TaNbSb4 (P2/m)

TaNbSb4 was built from TaSb2 (C2/m) by making a 1 + 1 superlattice of Ta and Nb (010) planes.

How was it computed?
Structure relaxed by PBEsol in the program VASP. Also run on that structure: r2SCAN+rVV10 (VASP). Relaxed separately: the machine-learned potential PET-OMAD-S.

Computing times, on virtual CPUs of a shared server
Method | k-points | One run
PBEsol (VASP) | 8×4×4 | 4.4 min on 2 CPUs
r2SCAN+rVV10 (VASP) | 8×4×4 | 3 min on 12 CPUs
PET-OMAD-S | n/a | under 1 s on 1 CPU
One run is the wall time to compute the 12-atom cell from scratch, at fixed geometry with those k-points, plus any analysis of its bands, orbitals and charges, which differs between methods.

The density of states is a broadened average over interpolated bands, and can be 20% or more from the value at the Fermi level itself.

Where are the atoms?
{"space_group": "P2/m (No. 10)", "abc_angstrom": [8.297, 3.628, 9.376], "angles": [90, 109.58, 90], "sites": [["Sb", "2m", 0.6129, 0, 0.1486], ["Sb", "2n", 0.1137, 0.5, 0.6481], ["Sb", "2m", 0.291, 0, 0.4052], ["Sb", "2n", 0.2079, 0.5, 0.095], ["Nb", "2m", 0.0386, 0, 0.8484], ["Ta", "2n", 0.5372, 0.5, 0.3497]]}

What does the calculation predict?
Method | Formation energy (eV/atom) | Volume per atom (Å³) | Bulk modulus (GPa) | Density of states within 0.4 eV of E_F (states/eV per atom)
PBEsol | −0.263 | 22.16 | n/a | 0.23
PET-OMAD-S | −0.261 | 22.17 | 105 | n/a
r2SCAN+rVV10 | n/a | n/a | n/a | 0.18

It has no band gap in PBEsol, and the states at the Fermi level are mainly Nb d, Ta d and Sb p.

What is known of its stability?
At 0 K, PET-OMAD-S finds no imaginary vibration in a supercell of 24 atoms.